Orthorhombic CdSnZn2Te4 from first principles

This crystal was modelled from CdSnZn2Te4 (I-4; itself made from CdZnTe2 by substitution) by rearranging the Zn and Cd atoms into a pattern of space group Ama2.

Method
We optimised the atoms and lattice with plane-wave PBEsol in VASP, keeping the symmetry. We then ran the hybrid HSE06 (VASP) on the result. For comparison we relaxed it with the machine-learned potential SevenNet-l3i5.

Computing times, on virtual CPUs of a shared AMD EPYC server
Method | k-points | One run
PBEsol (VASP) | 4×4×3 | not given
OFR2 (VASP) | 4×4×3 | not given
r2SCAN (GPAW) | 4×4×3 | 31 min on 8 CPUs
MN15 (VASP) | 2×2×2 | not given
HSE06 (VASP) | 2×2×2 | not given
SevenNet-l3i5 | n/a | under 1 s on 1 CPU
One run is the wall time to compute the 16-atom cell from scratch, at fixed geometry with those k-points, plus any analysis of its bands, orbitals and charges, which differs between methods.

Spin-orbit coupling is left out of the properties listed below, though the crystal holds Te.

Structure
The crystal is orthorhombic (Ama2). Its primitive cell in POSCAR format:
CdSnZn2Te4
1.0
3.17 -3.17 6.3453
-3.17 3.17 6.3453
-6.5301 -6.5301 0
Zn Cd Sn Te
4 2 2 8
Direct
0.5034 0.0034 0.25
0.9952 0.0063 0
0.5063 0.4952 0.5
0.5034 0.0034 0.75
0.9943 0.4943 0.75
0.9943 0.4943 0.25
0.4571 0.5309 0
0.0309 0.9571 0.5
0.3789 0.3616 0.2786
0.8616 0.8789 0.7786
0.8616 0.8789 0.2214
0.3789 0.3616 0.7214
0.4545 0.8494 0.5
0.8637 0.3666 0
0.3494 0.9545 0
0.8666 0.3637 0.5

Properties
Band gap (eV): PBEsol gives 0.29, HSE06 gives 0.91
Formation energy (eV/atom): PBEsol gives −0.232, SevenNet-l3i5 gives −0.355
Volume per atom (Å³): PBEsol gives 32.84, SevenNet-l3i5 gives 34.86
Bulk modulus (GPa): SevenNet-l3i5 gives 31

MN15 typically makes a semiconductor's gap 1.1 eV too wide. The hybrid MN15 in the program VASP disagrees on the band gap, giving 1.94 eV.

Stability
At 0 K, SevenNet-l3i5 finds no imaginary vibration in a supercell of 64 atoms. In PBEsol another ordering, of space group C2, lies 2 meV/atom lower.